Relaxed structures: Sc3InN4

A uniaxial stress strained Sc3InN4 along [111]. Positive strain is tensile. The atoms and the rest of the lattice relaxed, so that the only stress is the imposed one.

Sc3InN4 (Pm-3m), -1% uniaxial strain along [111], relaxed in r2SCAN (VASP):
{"group": "R-3m", "cell": {"a": 6.452, "c": 7.808}, "sites": [["In", "3a", 0, 0, 0], ["N", "3b", 0, 0, 0.5], ["N", "9d", 0, 0.5, 0.5], ["Sc", "9e", 0, 0.5, 0]]}

Sc3InN4 (Pm-3m), -1% uniaxial strain along [111], relaxed in PBEsol (Quantum ESPRESSO):
{"group": "R-3m", "cell": {"a": 6.404, "c": 7.749}, "sites": [["In", "3a", 0, 0, 0], ["N", "3b", 0, 0, 0.5], ["N", "9d", 0, 0.5, 0.5], ["Sc", "9e", 0, 0.5, 0]]}

Sc3InN4 (Pm-3m), -2% uniaxial strain along [111], relaxed in r2SCAN (VASP):
{"group": "R-3m", "cell": {"a": 6.466, "c": 7.73}, "sites": [["In", "3a", 0, 0, 0], ["N", "3b", 0, 0, 0.5], ["N", "9d", 0, 0.5, 0.5], ["Sc", "9e", 0, 0.5, 0]]}

Sc3InN4 (Pm-3m), -2% uniaxial strain along [111], relaxed in PBEsol (Quantum ESPRESSO):
{"group": "R-3m", "cell": {"a": 6.419, "c": 7.671}, "sites": [["In", "3a", 0, 0, 0], ["N", "3b", 0, 0, 0.5], ["N", "9d", 0, 0.5, 0.5], ["Sc", "9e", 0, 0.5, 0]]}

Sc3InN4 (Pm-3m), -3% uniaxial strain along [111], relaxed in r2SCAN (VASP):
{"group": "R-3m", "cell": {"a": 6.48, "c": 7.651}, "sites": [["In", "3a", 0, 0, 0], ["N", "3b", 0, 0, 0.5], ["N", "9d", 0, 0.5, 0.5], ["Sc", "9e", 0, 0.5, 0]]}

Sc3InN4 (Pm-3m), -3% uniaxial strain along [111], relaxed in PBEsol (Quantum ESPRESSO):
{"group": "R-3m", "cell": {"a": 6.434, "c": 7.592}, "sites": [["In", "3a", 0, 0, 0], ["N", "3b", 0, 0, 0.5], ["N", "9d", 0, 0.5, 0.5], ["Sc", "9e", 0, 0.5, 0]]}

Sc3InN4 (Pm-3m), -3% uniaxial strain along [111], other dimensions held, relaxed in r2SCAN (VASP):
{"group": "R-3m", "cell": {"a": 6.44, "c": 7.651}, "sites": [["In", "3a", 0, 0, 0], ["N", "3b", 0, 0, 0.5], ["N", "9d", 0, 0.5, 0.5], ["Sc", "9e", 0, 0.5, 0]]}

Sc3InN4 (Pm-3m), -3% uniaxial strain along [111], other dimensions held, relaxed in PBEsol (Quantum ESPRESSO):
{"group": "R-3m", "cell": {"a": 6.391, "c": 7.592}, "sites": [["In", "3a", 0, 0, 0], ["N", "3b", 0, 0, 0.5], ["N", "9d", 0, 0.5, 0.5], ["Sc", "9e", 0, 0.5, 0]]}
